Crystal record: Ti4HCl (P2/m)

This crystal was modelled from V4HCl (P-1; itself made from V2H by substitution) by replacing V by Ti.

Method
Structure relaxed by PBE in the program VASP. Relaxed separately: the machine-learned potential PET-OMat-S.

Computing times, on virtual CPUs of a shared server
Method | k-points | One run
PBE (VASP) | 13×7×7 | 5.2 min on 2 CPUs
PET-OMat-S | n/a | under 1 s on 1 CPU
One run is the wall time to compute the 6-atom cell from scratch, at fixed geometry with those k-points, plus any analysis of its bands, orbitals and charges, which differs between methods.

The cell's proportions changed by 24% as it relaxed. A machine-learned potential finds that this structure, once disturbed, distorts and gains at least 6 meV per atom. The density of states is a broadened average over interpolated bands, and can be 20% or more from the value at the Fermi level itself.

Properties
Property | PBE | PET-OMat-S
Formation energy (eV/atom) | −0.268 | −0.304
Volume per atom (Å³) | 14.35 | 14.33
Bulk modulus (GPa) | n/a | 103
Density of states at E_F (states/eV per atom) | 0.95 | n/a

It has no band gap in PBE, and the states at the Fermi level are mainly Ti d.

Stability
At 0 K, PET-OMat-S finds it unstable, with imaginary vibration at the zone centre (down to 378i cm⁻¹).

Structure
The crystal is monoclinic, P2/m (No. 10), with a = 5.205 Å, b = 3.012 Å, c = 5.498 Å, β = 92.6°. Its sites are H 1f (0, 1/2, 1/2); Cl 1a (0, 0, 0); Ti 2n (0.330, 1/2, 0.205), 2m (0.245, 0, 0.647).